Relaxed structures: AgCu2PS4

In AgCu2PS4, one P atom in 4 was replaced by Ti, Mo or Sb. All runs used one cell of 32 atoms, in which the atoms and the lattice relaxed.

Ti substituting for P in AgCu2PS4 (Pmn21), 1 in 4, relaxed in r2SCAN:
32
Lattice="0 6.3379 -6.2432 0 -6.3384 -6.2436 -7.6024 -0.0002 -6.2434" pbc="T T T"
S -5.487 -2.099 -13.318
S -3.822 0.849 -13.071
Cu -5.638 -4.267 -12.524
P -3.793 -1.176 -12.529
Cu -5.684 2.026 -12.376
S -3.765 -1.328 -10.459
S -3.837 5.01 -10.459
S -5.801 -4.103 -10.279
S -1.802 2.235 -10.279
S -5.896 2.069 -10.109
S 0 -1.043 -9.94
Cu -1.909 -2.106 -9.357
Cu -5.666 -2.023 -9.357
Ti 0 1.178 -9.403
Cu -5.693 4.233 -9.356
Cu -1.936 4.315 -9.357
Ag -3.901 -5.397 -9.314
Ag -3.701 0.941 -9.314
S 0 -4.965 -7.283
S 0 1.432 -7.15
S -5.466 -2.157 -7.062
S -2.115 -2.099 -7.074
S -2.137 4.181 -7.062
S -3.78 0.849 -6.827
Cu -1.964 -4.266 -6.281
P -3.809 -1.175 -6.286
Ag 0 -0.893 -6.171
Ag 0 5.391 -6.172
Cu -1.918 2.026 -6.132
S -1.706 2.069 -3.866
S 0 -0.869 -3.638
P 0 1.153 -3.113

Ti substituting for P in AgCu2PS4 (Pmn21), 1 in 4, relaxed in PBEsol:
32
Lattice="0 6.2912 -6.1863 0 -6.2944 -6.1896 -7.4794 -0.0016 -6.188" pbc="T T T"
S -5.436 -2.094 -13.203
S -3.767 0.87 -12.978
Cu -5.545 -4.229 -12.418
P -3.733 -1.159 -12.419
Cu -5.593 2.027 -12.254
S -3.71 -1.306 -10.338
S -3.769 4.987 -10.337
S -5.685 -4.07 -10.191
S -1.794 2.223 -10.189
S -5.761 2.059 -10.017
S 0 -1.056 -9.884
Cu -1.885 -2.098 -9.268
Cu -5.581 -2.015 -9.26
Ti 0 1.152 -9.331
Cu -5.594 4.195 -9.266
Cu -1.898 4.277 -9.258
Ag -3.848 -5.382 -9.231
Ag -3.631 0.911 -9.229
S 0 -4.955 -7.192
S 0 1.402 -7.083
S -5.411 -2.156 -6.999
S -2.044 -2.093 -7.015
S -2.068 4.137 -6.997
S -3.713 0.872 -6.79
Cu -1.935 -4.227 -6.23
P -3.746 -1.157 -6.231
Ag 0 -0.878 -6.121
Cu -1.887 2.028 -6.066
Ag 0 5.357 -6.128
S -1.718 2.061 -3.829
S 0 -0.888 -3.641
P 0 1.135 -3.087

Ti substituting for P in AgCu2PS4 (Pmn21), 1 in 4, relaxed in r2SCAN+D3(BJ):
32
Lattice="0 6.2917 -6.2152 0 -6.2891 -6.2125 -7.5452 0.0013 -6.2138" pbc="T T T"
S -5.454 -2.08 -13.257
S -3.796 0.854 -13.013
Cu -5.596 -4.232 -12.468
P -3.766 -1.16 -12.469
Cu -5.641 2.018 -12.31
S -3.738 -1.313 -10.407
S -3.807 4.977 -10.408
S -5.754 -4.068 -10.235
S -1.792 2.223 -10.237
S -5.842 2.055 -10.061
S 0 -1.043 -9.905
Ti 0 1.166 -9.361
Ag -3.876 -5.355 -9.264
Cu -1.901 -2.085 -9.306
Cu -5.622 -2.002 -9.306
Ag -3.669 0.935 -9.265
Cu -5.644 4.206 -9.308
Cu -1.923 4.288 -9.307
S 0 -4.927 -7.245
S 0 1.42 -7.114
S -5.43 -2.142 -7.03
S -2.091 -2.082 -7.043
S -2.115 4.148 -7.031
S -3.75 0.853 -6.799
Cu -1.949 -4.234 -6.254
P -3.78 -1.162 -6.255
Ag 0 5.348 -6.152
Ag 0 -0.892 -6.139
Cu -1.904 2.017 -6.096
S -1.703 2.054 -3.847
S 0 -0.871 -3.625
P 0 1.143 -3.099

Mo substituting for P in AgCu2PS4 (Pmn21), 1 in 4, spin-polarized, relaxed in r2SCAN:
32
Lattice="0 6.3371 -6.2205 0 -6.3366 -6.2201 -7.6276 0.0002 -6.2203" pbc="T T T"
S -5.498 -2.11 -13.258
S -3.85 0.844 -13.026
Cu -5.636 -4.282 -12.475
P -3.805 -1.173 -12.48
Cu -5.732 2.035 -12.356
S -3.774 -1.336 -10.407
S -3.854 5.001 -10.408
S -5.836 -4.091 -10.228
S -1.791 2.246 -10.228
S -5.93 2.083 -10.087
S 0 -1.036 -9.888
Mo 0 1.165 -9.392
Ag -3.87 -5.385 -9.307
Cu -1.912 -2.099 -9.314
Cu -5.675 -2.004 -9.32
Ag -3.758 0.952 -9.307
Cu -5.716 4.238 -9.314
Cu -1.953 4.332 -9.32
S 0 -4.932 -7.245
S 0 1.378 -7.15
S -5.491 -2.151 -7.027
S -2.13 -2.11 -7.038
S -2.136 4.186 -7.027
S -3.777 0.844 -6.806
Cu -1.991 -4.282 -6.254
P -3.823 -1.173 -6.259
Ag 0 5.41 -6.167
Ag 0 -0.963 -6.119
Cu -1.895 2.035 -6.136
S -1.698 2.083 -3.867
S 0 -0.858 -3.6
P 0 1.163 -3.096

Mo substituting for P in AgCu2PS4 (Pmn21), 1 in 4, spin-polarized, relaxed in PBEsol:
32
Lattice="0 6.2939 -6.1643 0 -6.2928 -6.1633 -7.5063 0.0005 -6.1638" pbc="T T T"
S -5.45 -2.096 -13.135
S -3.792 0.867 -12.929
Cu -5.545 -4.236 -12.363
P -3.743 -1.154 -12.367
Cu -5.634 2.03 -12.236
S -3.712 -1.312 -10.285
S -3.795 4.981 -10.285
S -5.712 -4.064 -10.129
S -1.794 2.23 -10.13
S -5.802 2.072 -9.997
S 0 -1.043 -9.828
Mo 0 1.147 -9.326
Ag -3.811 -5.366 -9.218
Cu -1.883 -2.102 -9.221
Cu -5.586 -1.993 -9.225
Ag -3.695 0.928 -9.219
Cu -5.623 4.191 -9.222
Cu -1.921 4.301 -9.225
S 0 -4.922 -7.15
S 0 1.367 -7.093
S -5.439 -2.15 -6.965
S -2.056 -2.096 -6.972
S -2.067 4.144 -6.965
S -3.715 0.866 -6.765
Cu -1.961 -4.237 -6.199
P -3.764 -1.155 -6.203
Ag 0 -0.914 -6.073
Cu -1.873 2.03 -6.073
Ag 0 5.379 -6.116
S -1.705 2.072 -3.833
S 0 -0.882 -3.601
P 0 1.139 -3.068

Mo substituting for P in AgCu2PS4 (Pmn21), 1 in 4, spin-polarized, relaxed in r2SCAN+D3(BJ):
32
Lattice="0 6.2908 -6.189 0 -6.289 -6.1872 -7.5737 0.0009 -6.1881" pbc="T T T"
S -5.465 -2.093 -13.191
S -3.825 0.847 -12.962
Cu -5.597 -4.25 -12.411
P -3.777 -1.161 -12.415
Cu -5.69 2.022 -12.289
S -3.746 -1.324 -10.351
S -3.828 4.966 -10.352
S -5.788 -4.055 -10.178
S -1.785 2.235 -10.179
S -5.88 2.066 -10.036
S 0 -1.041 -9.843
Ag -3.847 -5.344 -9.254
Cu -1.903 -2.086 -9.261
Cu -5.633 -1.981 -9.266
Ag -3.726 0.946 -9.255
Mo 0 1.153 -9.349
Cu -5.671 4.204 -9.262
Cu -1.94 4.309 -9.267
S 0 -4.891 -7.204
S 0 1.365 -7.113
S -5.46 -2.136 -6.992
S -2.108 -2.094 -7.003
S -2.113 4.154 -6.993
S -3.749 0.847 -6.774
Cu -1.977 -4.251 -6.223
P -3.797 -1.161 -6.227
Ag 0 -0.96 -6.084
Cu -1.884 2.021 -6.101
Ag 0 5.374 -6.136
S -1.694 2.065 -3.848
S 0 -0.86 -3.583
P 0 1.153 -3.081

Mo substituting for P in AgCu2PS4 (Pmn21), 1 in 4, spin-polarized, relaxed in HSE06:
32
Lattice="0 6.3827 -6.2524 0 -6.3924 -6.2623 -7.6964 -0.0048 -6.2574" pbc="T T T"
S -5.532 -2.127 -13.314
S -3.883 0.796 -13.114
Cu -5.683 -4.348 -12.554
P -3.844 -1.2 -12.557
Cu -5.771 2.018 -12.421
S -3.811 -1.359 -10.498
S -3.885 5.029 -10.493
S -5.906 -4.146 -10.271
S -1.79 2.242 -10.266
S -6.007 2.09 -10.122
S 0 -0.996 -9.95
Ag -3.885 -5.455 -9.385
Cu -1.924 -2.102 -9.372
Cu -5.733 -2.008 -9.373
Ag -3.811 0.932 -9.381
Mo 0 1.187 -9.438
Cu -5.773 4.286 -9.367
Cu -1.963 4.379 -9.368
S 0 -4.988 -7.315
S 0 1.398 -7.213
S -2.164 -2.122 -7.057
S -5.517 -2.161 -7.049
S -2.18 4.226 -7.044
S -3.814 0.8 -6.857
Cu -2.013 -4.343 -6.297
P -3.853 -1.195 -6.3
Ag 0 -0.96 -6.167
Cu -1.926 2.023 -6.163
Ag 0 5.442 -6.22
S -1.689 2.095 -3.865
S 0 -0.823 -3.63
P 0 1.178 -3.111

Mo substituting for P in AgCu2PS4 (Pmn21), 1 in 4, spin-polarized, relaxed in HISS:
32
Lattice="0 6.3643 -6.2387 0 -6.3732 -6.2478 -7.6915 -0.0045 -6.2432" pbc="T T T"
S -5.516 -2.118 -13.28
S -3.878 0.779 -13.081
Cu -5.68 -4.34 -12.53
P -3.842 -1.199 -12.527
Cu -5.761 2.006 -12.39
S -3.81 -1.353 -10.485
S -3.882 5.016 -10.48
S -5.912 -4.131 -10.247
S -1.78 2.238 -10.242
S -6.015 2.082 -10.095
S 0 -0.983 -9.925
Ag -3.878 -5.427 -9.365
Cu -1.925 -2.091 -9.352
Cu -5.73 -1.99 -9.351
Ag -3.814 0.942 -9.361
Mo 0 1.189 -9.41
Cu -5.767 4.278 -9.348
Cu -1.962 4.379 -9.347
S 0 -4.975 -7.31
S 0 1.395 -7.194
S -5.499 -2.151 -7.03
S -2.175 -2.113 -7.037
S -2.192 4.218 -7.025
S -3.813 0.784 -6.837
Cu -2.011 -4.336 -6.287
P -3.849 -1.194 -6.284
Ag 0 -0.979 -6.157
Ag 0 5.406 -6.217
Cu -1.931 2.01 -6.147
S -1.676 2.087 -3.852
S 0 -0.805 -3.619
P 0 1.18 -3.102

Sb substituting for P in AgCu2PS4 (Pmn21), 1 in 4, relaxed in r2SCAN:
32
Lattice="0 6.3637 -6.2329 0 -6.3658 -6.2351 -7.6814 -0.0011 -6.234" pbc="T T T"
S -5.528 -2.112 -13.295
S -3.853 0.85 -13.039
Cu -5.717 -4.281 -12.522
P -3.836 -1.172 -12.508
Cu -5.713 2.065 -12.374
S -3.804 -1.354 -10.433
S -3.878 5.011 -10.432
S -5.789 -4.075 -10.255
S -1.893 2.29 -10.254
S -5.972 2.084 -10.103
S 0 -1.153 -10.001
Sb 0 1.148 -9.373
Ag -3.86 -5.44 -9.305
Cu -1.946 -2.126 -9.341
Cu -5.721 -1.965 -9.339
Ag -3.821 0.925 -9.303
Cu -5.735 4.239 -9.34
Cu -1.961 4.4 -9.338
S 0 -4.964 -7.268
S -2.153 -2.111 -7.061
S -5.506 -2.155 -7.049
S 0 1.388 -7.007
S -2.175 4.21 -7.048
S -3.828 0.851 -6.805
Cu -1.964 -4.28 -6.288
P -3.845 -1.171 -6.274
Ag 0 5.409 -6.276
Ag 0 -1.025 -6.141
Cu -1.968 2.066 -6.14
S -1.71 2.085 -3.869
S 0 -0.855 -3.611
P 0 1.173 -3.114

Sb substituting for P in AgCu2PS4 (Pmn21), 1 in 4, relaxed in PBEsol:
32
Lattice="0 6.3251 -6.1746 0 -6.3271 -6.1767 -7.5656 -0.001 -6.1757" pbc="T T T"
S -5.48 -2.107 -13.171
S -3.795 0.872 -12.942
Cu -5.63 -4.246 -12.4
P -3.779 -1.153 -12.392
Cu -5.619 2.064 -12.254
S -3.747 -1.332 -10.307
S -3.819 4.994 -10.306
S -5.663 -4.036 -10.159
S -1.902 2.29 -10.158
S -5.845 2.077 -10.008
S 0 -1.182 -9.945
Sb 0 1.124 -9.293
Ag -3.809 -5.423 -9.222
Cu -1.915 -2.12 -9.248
Cu -5.641 -1.957 -9.241
Ag -3.757 0.903 -9.221
Cu -5.65 4.206 -9.247
Cu -1.924 4.369 -9.24
S 0 -4.96 -7.172
S -5.455 -2.152 -6.983
S -2.085 -2.106 -6.996
S -2.111 4.175 -6.982
S 0 1.368 -6.914
S -3.77 0.873 -6.766
Cu -1.936 -4.245 -6.224
P -3.786 -1.152 -6.217
Ag 0 5.384 -6.224
Ag 0 -0.994 -6.096
Cu -1.947 2.065 -6.078
S -1.72 2.078 -3.832
S 0 -0.876 -3.612
P 0 1.155 -3.089

Sb substituting for P in AgCu2PS4 (Pmn21), 1 in 4, relaxed in r2SCAN+D3(BJ):
32
Lattice="0 6.3157 -6.1986 0 -6.3188 -6.2018 -7.6296 -0.0016 -6.2002" pbc="T T T"
S -5.497 -2.097 -13.225
S -3.827 0.852 -12.971
Cu -5.679 -4.252 -12.453
P -3.81 -1.161 -12.441
Cu -5.671 2.05 -12.306
S -3.779 -1.346 -10.375
S -3.851 4.971 -10.373
S -5.744 -4.044 -10.2
S -1.885 2.273 -10.199
S -5.924 2.067 -10.05
S 0 -1.155 -9.955
Ag -3.836 -5.403 -9.253
Cu -1.937 -2.11 -9.287
Cu -5.683 -1.946 -9.282
Ag -3.794 0.915 -9.251
Sb 0 1.134 -9.323
Cu -5.693 4.207 -9.285
Cu -1.946 4.371 -9.281
S 0 -4.923 -7.227
S -5.475 -2.141 -7.012
S -2.132 -2.096 -7.025
S 0 1.374 -6.966
S -2.155 4.177 -7.011
S -3.803 0.853 -6.771
Cu -1.951 -4.251 -6.253
P -3.819 -1.16 -6.241
Ag 0 5.372 -6.245
Ag 0 -1.026 -6.107
Cu -1.959 2.052 -6.105
S -1.706 2.068 -3.85
S 0 -0.857 -3.596
P 0 1.163 -3.099

Sb substituting for P in AgCu2PS4 (Pmn21), 1 in 4, relaxed in HSE06:
32
Lattice="0 6.408 -6.2675 0 -6.4101 -6.2697 -7.7553 -0.0011 -6.2686" pbc="T T T"
S -5.564 -2.119 -13.34
S -3.891 0.808 -13.123
Cu -5.765 -4.339 -12.589
P -3.876 -1.191 -12.578
Cu -5.76 2.058 -12.447
S -3.845 -1.371 -10.517
S -3.91 5.038 -10.516
S -5.86 -4.129 -10.282
S -1.895 2.28 -10.281
S 0 -1.092 -10.056
S -6.059 2.1 -10.141
Ag -3.871 -5.489 -9.38
Cu -1.959 -2.11 -9.387
Cu -5.785 -1.963 -9.39
Ag -3.884 0.92 -9.379
Sb 0 1.178 -9.425
Cu -5.796 4.299 -9.385
Cu -1.97 4.446 -9.388
S 0 -5.003 -7.332
S -5.538 -2.158 -7.067
S -2.191 -2.118 -7.071
S 0 1.399 -7.083
S -2.217 4.252 -7.066
S -3.864 0.809 -6.854
Cu -1.991 -4.338 -6.32
P -3.879 -1.19 -6.309
Ag 0 5.452 -6.32
Ag 0 -1.005 -6.186
Cu -1.996 2.059 -6.179
S -1.696 2.101 -3.872
S 0 -0.819 -3.638
P 0 1.19 -3.127

Sb substituting for P in AgCu2PS4 (Pmn21), 1 in 4, relaxed in HISS:
32
Lattice="0 6.3841 -6.251 0 -6.3862 -6.2532 -7.7473 -0.001 -6.2521" pbc="T T T"
S -5.546 -2.109 -13.299
S -3.887 0.79 -13.085
Cu -5.758 -4.332 -12.556
P -3.873 -1.191 -12.543
Cu -5.753 2.043 -12.417
S -3.842 -1.366 -10.5
S -3.905 5.019 -10.499
S -5.87 -4.121 -10.248
S -1.877 2.264 -10.247
S -6.067 2.092 -10.112
S 0 -1.065 -10.021
Ag -3.861 -5.455 -9.358
Cu -1.957 -2.094 -9.361
Cu -5.781 -1.949 -9.365
Ag -3.886 0.931 -9.357
Sb 0 1.18 -9.399
Cu -5.79 4.291 -9.36
Cu -1.966 4.436 -9.364
S 0 -4.984 -7.324
S 0 1.393 -7.081
S -5.52 -2.146 -7.044
S -2.201 -2.108 -7.047
S -2.227 4.239 -7.043
S -3.86 0.791 -6.833
Cu -1.989 -4.331 -6.303
P -3.874 -1.19 -6.291
Ag 0 5.414 -6.307
Ag 0 -1.014 -6.172
Cu -1.995 2.044 -6.165
S -1.68 2.093 -3.859
S 0 -0.801 -3.625
P 0 1.19 -3.117
